Computed properties of Ga3Al2P4Sb (Cm)

The starting structure is that of GaP (F-43m), with 1/5 of the P replaced by Sb and 2/5 of the Ga replaced by Al in one ordered arrangement.

Method
Our DFT code relaxed the cell in HSE06, with our DFT code's soft PAW datasets, plane waves to 420 eV, Gaussian smearing of 0.02 eV. That geometry also served for r2SCAN+SOC (our DFT code). A copy was also relaxed with r2SCAN (our DFT code).

Computing times, on virtual CPUs of a shared AMD EPYC server
Method | k-points | One run
HSE06 (our DFT code) | 7×7×7 | 1.8 min on 8 CPUs
r2SCAN (our DFT code) | 7×7×7 | 2.9 min on 1 CPU
MS1 (VASP) | 7×7×7 | not given
r2SCAN+SOC (our DFT code) | 7×7×7 | 3 min on 4 CPUs
HISS (our DFT code) | 4×4×4 | 1.8 min on 2 CPUs
One run is the wall time to compute the 10-atom cell from scratch, at fixed geometry with those k-points, plus any analysis of its bands, orbitals and charges, which differs between methods. Semilocal runs correct the energies, forces and stresses of HISS (our DFT code) for a coarse k-mesh, and a single run's time leaves them out.

The formation energy's elemental references include orthorhombic P.

Structure
data_Ga3Al2P4Sb
_symmetry_space_group_name_H-M 'Cm'
_symmetry_Int_Tables_number 8
_cell_length_a 13.128
_cell_length_b 3.961
_cell_length_c 9.697
_cell_angle_alpha 90
_cell_angle_beta 119.53
_cell_angle_gamma 90
loop_
_atom_site_label
_atom_site_fract_x
_atom_site_fract_y
_atom_site_fract_z
Al1 0.6177 0 0.404
Al2 0.197 0 0.7958
P1 0.0037 0 0.7629
P2 0.5953 0 0.1455
P3 0.2048 0 0.5548
P4 0.7945 0 0.9367
Ga1 0.9965 0 0.0035
Ga2 0.7845 0 0.1738
Ga3 0.4044 0 0.6225
Sb1 0.4015 0 0.3506

Properties
Band gap (eV): HSE06 gives 1.42, r2SCAN gives 1.12, r2SCAN+SOC gives 1.12
Formation energy (eV/atom): HSE06 gives −0.504, r2SCAN gives −0.508
Volume per atom (Å³): HSE06 gives 21.94, r2SCAN gives 21.88
Harmonic-mean electron mass (m_e): r2SCAN gives 0.370

In HSE06 the gap is indirect. PBEsol in our DFT code disagrees on the band gap, giving 0.74 eV.

Stability
At 0 K, PBEsol in our DFT code finds no imaginary vibration at the zone centre.